Relaxed structures: HfNbSn2S8

In HfNbSn2S8, one S atom in 24 (site 7 of 8) was replaced by Br or Te. All runs used one cell of 36 atoms, in which the atoms and the lattice relaxed.

Br substituting for S (site 7 of 8) in HfNbSn2S8 (P3m1), 1 in 24, relaxed in r2SCAN+D3(BJ):
{"group": "P31m", "cell": {"a": 6.246, "c": 23.869}, "sites": [["Br", "1a", 0, 0, 0.4937], ["Hf", "3c", 0, 0.6667, 0.0594], ["Nb", "3c", 0, 0.3559, 0.8143], ["S", "1a", 0, 0, 0.247], ["S", "1a", 0, 0, 0.7592], ["S", "1a", 0, 0, 0.9989], ["S", "2b", "1/3", "2/3", 0.247], ["S", "2b", "1/3", "2/3", 0.505], ["S", "2b", "1/3", "2/3", 0.7529], ["S", "2b", "1/3", "2/3", 0.999], ["S", "3c", 0, 0.3236, 0.6308], ["S", "3c", 0, 0.3333, 0.1201], ["S", "3c", 0, 0.6659, 0.371], ["S", "3c", 0, 0.6717, 0.8733], ["Sn", "3c", 0, 0.3333, 0.3088], ["Sn", "3c", 0, 0.6509, 0.5701]]}

Br substituting for S (site 7 of 8) in HfNbSn2S8 (P3m1), 1 in 24, relaxed in rVV10:
{"group": "P31m", "cell": {"a": 6.348, "c": 23.76}, "sites": [["Br", "1a", 0, 0, 0.4905], ["Hf", "3c", 0, 0.6667, 0.0597], ["Nb", "3c", 0, 0.3582, 0.8149], ["S", "1a", 0, 0, 0.2452], ["S", "1a", 0, 0, 0.76], ["S", "1a", 0, 0, 0.9985], ["S", "2b", "1/3", "2/3", 0.245], ["S", "2b", "1/3", "2/3", 0.5023], ["S", "2b", "1/3", "2/3", 0.7525], ["S", "2b", "1/3", "2/3", 0.9985], ["S", "3c", 0, 0.3237, 0.6321], ["S", "3c", 0, 0.3333, 0.121], ["S", "3c", 0, 0.6653, 0.3726], ["S", "3c", 0, 0.6714, 0.8747], ["Sn", "3c", 0, 0.3334, 0.3087], ["Sn", "3c", 0, 0.6507, 0.5695]]}

Br substituting for S (site 7 of 8) in HfNbSn2S8 (P3m1), 1 in 24, relaxed in HSE06+D3(BJ):
{"group": "P31m", "cell": {"a": 6.176, "c": 22.982}, "sites": [["Br", "1a", 0, 0, 0.4931], ["Hf", "3c", 0, 0.6666, 0.0585], ["Nb", "3c", 0, 0.3631, 0.814], ["S", "1a", 0, 0, 0.245], ["S", "1a", 0, 0, 0.7584], ["S", "1a", 0, 0, 0.9953], ["S", "2b", "1/3", "2/3", 0.2449], ["S", "2b", "1/3", "2/3", 0.5041], ["S", "2b", "1/3", "2/3", 0.7496], ["S", "2b", "1/3", "2/3", 0.9954], ["S", "3c", 0, 0.3224, 0.634], ["S", "3c", 0, 0.3333, 0.1221], ["S", "3c", 0, 0.6655, 0.3732], ["S", "3c", 0, 0.6763, 0.8745], ["Sn", "3c", 0, 0.3333, 0.3088], ["Sn", "3c", 0, 0.6506, 0.5716]]}

Te substituting for S (site 7 of 8) in HfNbSn2S8 (P3m1), 1 in 24, relaxed in r2SCAN+D3(BJ):
{"group": "P31m", "cell": {"a": 6.249, "c": 24.078}, "sites": [["Hf", "3c", 0, 0.6667, 0.0592], ["Nb", "3c", 0, 0.3494, 0.8156], ["S", "1a", 0, 0, 0.2453], ["S", "1a", 0, 0, 0.7597], ["S", "1a", 0, 0, 0.9991], ["S", "2b", "1/3", "2/3", 0.245], ["S", "2b", "1/3", "2/3", 0.5089], ["S", "2b", "1/3", "2/3", 0.7555], ["S", "2b", "1/3", "2/3", 0.9992], ["S", "3c", 0, 0.3312, 0.6321], ["S", "3c", 0, 0.3333, 0.1192], ["S", "3c", 0, 0.6651, 0.3681], ["S", "3c", 0, 0.6695, 0.8744], ["Sn", "3c", 0, 0.3335, 0.3065], ["Sn", "3c", 0, 0.6608, 0.5705], ["Te", "1a", 0, 0, 0.4919]]}

Te substituting for S (site 7 of 8) in HfNbSn2S8 (P3m1), 1 in 24, relaxed in rVV10:
{"group": "P31m", "cell": {"a": 6.352, "c": 23.869}, "sites": [["Hf", "3c", 0, 0.6667, 0.0594], ["Nb", "3c", 0, 0.3525, 0.8156], ["S", "1a", 0, 0, 0.2441], ["S", "1a", 0, 0, 0.7596], ["S", "1a", 0, 0, 0.9984], ["S", "2b", "1/3", "2/3", 0.2436], ["S", "2b", "1/3", "2/3", 0.5059], ["S", "2b", "1/3", "2/3", 0.7541], ["S", "2b", "1/3", "2/3", 0.9984], ["S", "3c", 0, 0.3314, 0.6333], ["S", "3c", 0, 0.3333, 0.1203], ["S", "3c", 0, 0.6642, 0.3708], ["S", "3c", 0, 0.6696, 0.8754], ["Sn", "3c", 0, 0.3336, 0.3072], ["Sn", "3c", 0, 0.6602, 0.5697], ["Te", "1a", 0, 0, 0.4886]]}

Te substituting for S (site 7 of 8) in HfNbSn2S8 (P3m1), 1 in 24, relaxed in HSE06+D3(BJ):
{"group": "P31m", "cell": {"a": 6.174, "c": 23.191}, "sites": [["Hf", "3c", 0, 0.6666, 0.059], ["Nb", "3c", 0, 0.3539, 0.8159], ["S", "1a", 0, 0, 0.244], ["S", "1a", 0, 0, 0.7586], ["S", "1a", 0, 0, 0.9961], ["S", "2b", "1/3", "2/3", 0.2435], ["S", "2b", "1/3", "2/3", 0.5061], ["S", "2b", "1/3", "2/3", 0.7529], ["S", "2b", "1/3", "2/3", 0.9962], ["S", "3c", 0, 0.3311, 0.6336], ["S", "3c", 0, 0.3333, 0.1218], ["S", "3c", 0, 0.6642, 0.3708], ["S", "3c", 0, 0.6723, 0.8765], ["Sn", "3c", 0, 0.3335, 0.3072], ["Sn", "3c", 0, 0.6607, 0.57], ["Te", "1a", 0, 0, 0.4894]]}
